Relaxed structures: TiNb2Sn

In TiNb2Sn, every Nb atom was replaced by V, Mo or W. Each began in the structure of TiNb2Sn, and the atoms and the lattice relaxed within its symmetry.

TiNb2Sn (Ama2), relaxed in PBEsol:
{"group": "Ama2", "cell": {"a": 5.2, "b": 7.393, "c": 7.455}, "sites": [["Nb", "4a", 0, 0, 0.6123], ["Nb", "4b", 0.25, 0.1205, 0.2454], ["Sn", "4b", 0.25, 0.2425, 0.8706], ["Ti", "4b", 0.25, 0.3696, 0.502]]}

TiV2Sn (Ama2), relaxed in PBEsol:
{"group": "Ama2", "cell": {"a": 4.993, "b": 6.881, "c": 7.246}, "sites": [["Sn", "4b", 0.25, 0.2585, 0.8699], ["Ti", "4b", 0.25, 0.3684, 0.5], ["V", "4a", 0, 0, 0.6242], ["V", "4b", 0.25, 0.1366, 0.2361]]}

TiMo2Sn (Ama2), relaxed in PBEsol:
{"group": "Ama2", "cell": {"a": 5.11, "b": 7.132, "c": 7.177}, "sites": [["Mo", "4a", 0, 0, 0.613], ["Mo", "4b", 0.25, 0.1247, 0.2479], ["Sn", "4b", 0.25, 0.2424, 0.8701], ["Ti", "4b", 0.25, 0.3708, 0.4992]]}

TiW2Sn (Ama2), relaxed in PBEsol:
{"group": "Ama2", "cell": {"a": 5.134, "b": 7.155, "c": 7.182}, "sites": [["Sn", "4b", 0.25, 0.2365, 0.87], ["Ti", "4b", 0.25, 0.3699, 0.501], ["W", "4a", 0, 0, 0.6092], ["W", "4b", 0.25, 0.1226, 0.25]]}

TiV2Sn (Ama2), held on the lattice of TiNb2Sn, spin-polarized, relaxed in r2SCAN (doubtful):
{"group": "Ama2", "cell": {"a": 5.237, "b": 7.46, "c": 7.535}, "sites": [["Sn", "4b", 0.25, 0.2597, 0.8692], ["Ti", "4b", 0.25, 0.3805, 0.489], ["V", "4a", 0, 0, 0.6343], ["V", "4b", 0.25, 0.1327, 0.2377]]}

TiV2Sn (Ama2), held on the lattice of TiNb2Sn, spin-polarized, relaxed in PBEsol:
{"group": "Ama2", "cell": {"a": 5.2, "b": 7.393, "c": 7.455}, "sites": [["Sn", "4b", 0.25, 0.2493, 0.8703], ["Ti", "4b", 0.25, 0.3698, 0.5004], ["V", "4a", 0, 0, 0.6126], ["V", "4b", 0.25, 0.1219, 0.2469]]}
